Relaxed structures: GeTe

In GeTe, one Ge atom in 16 (5-fold site) was replaced by Ga, Au or Pb. All runs used one cell of 32 atoms, in which the atoms and the lattice relaxed.

GeTe (P4/m), relaxed in r2SCAN:
{"group": "P4/m", "cell": {"a": 11.398, "c": 4.01}, "sites": [["Ge", "4j", 0.0854, 0.308, 0], ["Ge", "4k", 0.0915, 0.5965, 0.5], ["Te", "4j", 0.2266, 0.5001, 0], ["Te", "4k", 0.1722, 0.8254, 0.5]]}

GeTe (P4/m), relaxed in PBEsol:
{"group": "P4/m", "cell": {"a": 11.128, "c": 3.95}, "sites": [["Ge", "4j", 0.0789, 0.3062, 0], ["Ge", "4k", 0.0924, 0.5934, 0.5], ["Te", "4j", 0.2323, 0.4953, 0], ["Te", "4k", 0.1651, 0.8297, 0.5]]}

GeTe (P4/m), relaxed in HSE12s:
{"group": "P4/m", "cell": {"a": 11.377, "c": 3.986}, "sites": [["Ge", "4j", 0.0854, 0.3052, 0], ["Ge", "4k", 0.0919, 0.5939, 0.5], ["Te", "4j", 0.2257, 0.4979, 0], ["Te", "4k", 0.1722, 0.823, 0.5]]}

GeTe (P4/m), relaxed in HSE06:
{"group": "P4/m", "cell": {"a": 11.376, "c": 3.987}, "sites": [["Ge", "4j", 0.0851, 0.3054, 0], ["Ge", "4k", 0.0921, 0.5937, 0.5], ["Te", "4j", 0.2265, 0.4978, 0], ["Te", "4k", 0.1715, 0.8235, 0.5]]}

Ga substituting for Ge (5-fold site) in GeTe (P4/m), 1 in 16, relaxed in r2SCAN:
32
Lattice="0 0 7.9749 11.3451 0.005 0 0.005 11.3945 0" pbc="T T T"
Ge 7.851 0.989 0
Te 5.667 2.601 0
Ga 0.963 3.601 0
Te 8.723 5.696 0
Te 2.658 5.754 0
Ge 10.351 7.869 0
Te 5.657 8.794 0
Ge 3.484 10.414 0
Ge 10.334 4.592 1.919
Ge 4.542 1.074 2.002
Te 1.958 1.961 1.984
Te 9.399 1.999 1.995
Ge 1.109 6.778 1.987
Te 1.935 9.407 1.999
Te 9.358 9.422 2
Ge 6.754 10.334 1.999
Ge 7.833 1.011 3.987
Te 5.65 2.619 3.987
Ge 1.031 3.505 3.987
Te 2.65 5.698 3.987
Te 8.778 5.671 3.987
Ge 10.365 7.841 3.987
Te 5.664 8.776 3.987
Ge 3.499 10.419 3.987
Ge 4.542 1.074 5.973
Te 1.958 1.961 5.991
Te 9.399 1.999 5.98
Ge 1.109 6.778 5.988
Te 1.935 9.407 5.976
Te 9.358 9.422 5.975
Ge 6.754 10.334 5.976
Ge 10.334 4.592 6.056

Ga substituting for Ge (5-fold site) in GeTe (P4/m), 1 in 16, relaxed in PBEsol:
32
Lattice="0 0 7.8786 11.1018 0.0202 0 0.0202 11.1243 0" pbc="T T T"
Ge 7.709 0.895 0
Te 5.584 2.575 0
Ga 0.903 3.493 0
Te 2.651 5.59 0
Te 8.502 5.618 0
Ge 10.213 7.713 0
Te 5.526 8.562 0
Ge 3.405 10.247 0
Ge 10.119 4.517 1.909
Ge 4.463 1.037 1.977
Te 1.863 1.828 1.958
Te 9.278 1.911 1.974
Ge 1.076 6.608 1.959
Te 1.832 9.236 1.975
Te 9.228 9.302 1.978
Ge 6.61 10.117 1.978
Ge 7.688 0.915 3.939
Te 5.563 2.593 3.939
Ge 0.924 3.408 3.939
Te 2.622 5.526 3.939
Te 8.543 5.59 3.939
Ge 10.219 7.688 3.939
Te 5.535 8.538 3.939
Ge 3.424 10.247 3.939
Ge 4.463 1.037 5.902
Te 1.863 1.828 5.921
Te 9.278 1.911 5.905
Ge 1.076 6.608 5.92
Te 1.832 9.236 5.903
Te 9.228 9.302 5.901
Ge 6.61 10.117 5.901
Ge 10.119 4.517 5.97

Ga substituting for Ge (5-fold site) in GeTe (P4/m), 1 in 16, relaxed in HSE06:
32
Lattice="0 0 7.9456 11.3291 0.0215 0 0.0215 11.3758 0" pbc="T T T"
Ge 7.864 0.989 0
Te 5.661 2.581 0
Ga 0.976 3.589 0
Te 8.743 5.702 0
Te 2.659 5.753 0
Ge 10.358 7.882 0
Te 5.652 8.814 0
Ge 3.459 10.411 0
Ge 10.341 4.597 1.914
Ge 4.547 1.067 1.996
Te 1.963 1.958 1.981
Te 9.4 2.013 1.987
Ge 1.109 6.763 1.977
Te 1.928 9.383 1.992
Te 9.347 9.416 1.993
Ge 6.744 10.345 1.99
Ge 7.848 1.012 3.973
Te 5.648 2.602 3.973
Ge 1.022 3.501 3.973
Te 2.639 5.688 3.973
Te 8.805 5.678 3.973
Ge 10.375 7.857 3.973
Te 5.663 8.8 3.973
Ge 3.475 10.415 3.973
Ge 4.547 1.067 5.949
Te 1.963 1.958 5.964
Te 9.4 2.013 5.959
Ge 10.341 4.597 6.032
Ge 1.109 6.763 5.968
Te 1.928 9.383 5.953
Te 9.347 9.416 5.953
Ge 6.744 10.345 5.956

Au substituting for Ge (5-fold site) in GeTe (P4/m), 1 in 16, relaxed in r2SCAN:
32
Lattice="0 0 7.9675 11.3132 -0.0687 0 -0.0683 11.5435 0" pbc="T T T"
Ge 7.759 0.988 0
Te 5.537 2.534 0
Au 2.036 3.569 0
Te 8.678 5.717 0
Te 2.68 6.083 0
Ge 10.24 7.921 0
Te 5.554 8.906 0
Ge 3.363 10.498 0
Ge 4.462 0.987 2.033
Te 9.307 2.008 1.986
Ge 10.265 4.648 2.01
Ge 1.023 6.865 1.981
Te 1.806 9.523 2.018
Te 9.229 9.477 1.996
Ge 6.634 10.439 2.005
Te 1.883 1.855 2.057
Ge 7.785 0.971 3.984
Te 5.578 2.554 3.984
Ge 0.996 3.51 3.984
Te 8.701 5.683 3.984
Te 2.56 5.752 3.984
Ge 10.256 7.936 3.984
Te 5.56 8.861 3.984
Ge 3.416 10.51 3.984
Ge 4.462 0.987 5.935
Te 1.883 1.855 5.911
Te 1.806 9.523 5.95
Te 9.307 2.008 5.982
Ge 10.265 4.648 5.957
Ge 1.023 6.865 5.987
Te 9.229 9.477 5.972
Ge 6.634 10.439 5.962

Au substituting for Ge (5-fold site) in GeTe (P4/m), 1 in 16, relaxed in PBEsol:
32
Lattice="0 0 7.8627 11.0816 -0.0498 0 -0.0494 11.276 0" pbc="T T T"
Ge 7.609 0.909 0
Te 5.43 2.517 0
Au 1.933 3.475 0
Te 8.513 5.615 0
Te 2.689 5.952 0
Ge 10.121 7.774 0
Te 5.421 8.672 0
Ge 3.29 10.33 0
Ge 4.379 0.95 2.001
Te 1.778 1.745 2.031
Te 9.19 1.916 1.96
Ge 10.118 4.542 1.972
Ge 0.992 6.713 1.951
Te 1.692 9.365 1.992
Te 9.098 9.35 1.971
Ge 6.494 10.225 1.98
Ge 7.641 0.878 3.931
Te 5.49 2.531 3.931
Ge 0.896 3.446 3.931
Te 2.542 5.605 3.931
Te 8.538 5.571 3.931
Ge 10.133 7.783 3.931
Te 5.439 8.62 3.931
Ge 3.349 10.326 3.931
Te 1.778 1.745 5.832
Ge 4.379 0.95 5.862
Te 9.19 1.916 5.902
Ge 10.118 4.542 5.891
Ge 0.992 6.713 5.912
Te 1.692 9.365 5.871
Te 9.098 9.35 5.891
Ge 6.494 10.225 5.883

Au substituting for Ge (5-fold site) in GeTe (P4/m), 1 in 16, relaxed in HSE06:
32
Lattice="0 0 7.9447 11.2757 -0.1033 0 -0.1034 11.5448 0" pbc="T T T"
Ge 7.731 0.953 0
Te 5.521 2.493 0
Au 2.042 3.589 0
Te 8.651 5.692 0
Te 2.647 6.103 0
Ge 10.179 7.917 0
Te 5.488 8.904 0
Ge 3.31 10.496 0
Ge 4.439 0.979 2.032
Te 1.888 1.834 2.03
Te 9.256 1.977 1.985
Ge 10.247 4.629 1.989
Ge 0.999 6.848 1.976
Te 1.768 9.512 2.015
Te 9.147 9.452 1.99
Ge 6.566 10.431 1.997
Ge 7.741 0.945 3.972
Te 5.552 2.531 3.972
Ge 0.997 3.421 3.972
Te 2.508 5.728 3.972
Te 8.698 5.657 3.972
Ge 10.205 7.935 3.972
Te 5.502 8.866 3.972
Ge 3.361 10.51 3.972
Ge 4.439 0.979 5.912
Te 1.888 1.834 5.915
Te 1.768 9.512 5.93
Ge 6.566 10.431 5.948
Te 9.256 1.977 5.959
Ge 10.247 4.629 5.955
Ge 0.999 6.848 5.969
Te 9.147 9.452 5.955

Pb substituting for Ge (5-fold site) in GeTe (P4/m), 1 in 16, relaxed in r2SCAN:
32
Lattice="0 0 8.073 11.4384 -0.0607 0 -0.0606 11.5306 0" pbc="T T T"
Ge 7.866 0.99 0
Te 5.631 2.523 0
Pb 0.797 3.43 0
Te 2.632 5.837 0
Te 8.789 5.827 0
Ge 10.461 7.987 0
Te 5.74 8.91 0
Ge 3.512 10.465 0
Ge 4.601 0.953 2.032
Te 9.355 2.087 2.019
Ge 1.063 6.838 2.008
Te 1.994 9.435 2.032
Te 9.456 9.56 2.009
Ge 6.826 10.452 2.019
Ge 10.237 4.735 2.088
Te 1.992 1.789 2.151
Ge 7.893 0.951 4.036
Te 5.677 2.51 4.036
Ge 0.983 3.452 4.036
Te 2.561 5.698 4.036
Te 8.706 5.877 4.036
Ge 10.438 8.018 4.036
Te 5.764 8.888 4.036
Ge 3.547 10.46 4.036
Te 1.992 1.789 5.922
Ge 4.601 0.953 6.041
Ge 10.237 4.735 5.985
Te 1.994 9.435 6.041
Te 9.355 2.087 6.054
Ge 1.063 6.838 6.065
Te 9.456 9.56 6.064
Ge 6.826 10.452 6.054

Pb substituting for Ge (5-fold site) in GeTe (P4/m), 1 in 16, relaxed in PBEsol:
32
Lattice="0 0 7.9523 11.147 -0.0441 0 -0.0439 11.2465 0" pbc="T T T"
Ge 7.69 0.9 0
Te 5.531 2.528 0
Pb 0.741 3.339 0
Te 2.644 5.672 0
Te 8.549 5.74 0
Ge 10.292 7.82 0
Te 5.547 8.618 0
Ge 3.408 10.28 0
Ge 4.516 0.94 1.999
Te 9.198 1.993 1.994
Ge 1.035 6.65 1.974
Te 1.86 9.265 2.006
Te 9.282 9.416 1.975
Ge 6.633 10.177 1.987
Te 1.889 1.679 2.136
Ge 9.993 4.656 2.08
Ge 7.716 0.849 3.976
Te 5.584 2.508 3.976
Ge 0.852 3.385 3.976
Te 2.539 5.525 3.976
Te 8.427 5.82 3.976
Ge 10.263 7.851 3.976
Te 5.591 8.587 3.976
Ge 3.459 10.264 3.976
Te 1.889 1.679 5.816
Ge 9.993 4.656 5.872
Te 1.86 9.265 5.946
Ge 4.516 0.94 5.953
Te 9.198 1.993 5.959
Ge 1.035 6.65 5.978
Te 9.282 9.416 5.977
Ge 6.633 10.177 5.965

Pb substituting for Ge (5-fold site) in GeTe (P4/m), 1 in 16, relaxed in HSE12s:
32
Lattice="0 0 8.0205 11.426 -0.0553 0 -0.0553 11.5142 0" pbc="T T T"
Ge 7.896 0.99 0
Te 5.654 2.508 0
Pb 0.801 3.383 0
Te 2.592 5.812 0
Te 8.808 5.841 0
Ge 10.45 8.012 0
Te 5.705 8.904 0
Ge 3.476 10.453 0
Ge 4.635 0.954 2.018
Te 9.348 2.111 2.005
Ge 1.05 6.817 1.999
Te 1.983 9.411 2.018
Te 9.415 9.545 1.996
Ge 6.787 10.428 2.006
Te 2.034 1.793 2.138
Ge 10.248 4.756 2.071
Ge 7.929 0.951 4.01
Te 5.703 2.49 4.01
Ge 0.985 3.424 4.01
Te 2.533 5.683 4.01
Te 8.728 5.893 4.01
Ge 10.431 8.038 4.01
Te 5.731 8.88 4.01
Ge 3.51 10.448 4.01
Te 2.034 1.793 5.882
Ge 10.248 4.756 5.95
Ge 4.635 0.954 6.003
Te 9.348 2.111 6.015
Ge 1.05 6.817 6.021
Te 1.983 9.411 6.002
Te 9.415 9.545 6.025
Ge 6.787 10.428 6.014

Pb substituting for Ge (5-fold site) in GeTe (P4/m), 1 in 16, relaxed in HSE06:
32
Lattice="0 0 8.0238 11.4251 -0.0584 0 -0.0584 11.5117 0" pbc="T T T"
Ge 7.891 0.985 0
Te 5.655 2.517 0
Pb 0.8 3.387 0
Te 2.604 5.812 0
Te 8.798 5.836 0
Ge 10.451 8.004 0
Te 5.699 8.89 0
Ge 3.475 10.454 0
Ge 4.638 0.955 2.018
Te 9.355 2.102 2.006
Ge 1.051 6.812 2
Te 1.971 9.415 2.019
Te 9.417 9.546 1.996
Ge 6.781 10.421 2.007
Te 2.028 1.784 2.139
Ge 10.243 4.754 2.075
Ge 7.924 0.945 4.012
Te 5.704 2.499 4.012
Ge 0.979 3.424 4.012
Te 2.541 5.68 4.012
Te 8.713 5.892 4.012
Ge 10.432 8.031 4.012
Te 5.725 8.867 4.012
Ge 3.509 10.449 4.012
Te 2.028 1.784 5.884
Ge 10.243 4.754 5.949
Ge 4.638 0.955 6.006
Te 9.355 2.102 6.017
Ge 1.051 6.812 6.024
Te 1.971 9.415 6.005
Te 9.417 9.546 6.028
Ge 6.781 10.421 6.017
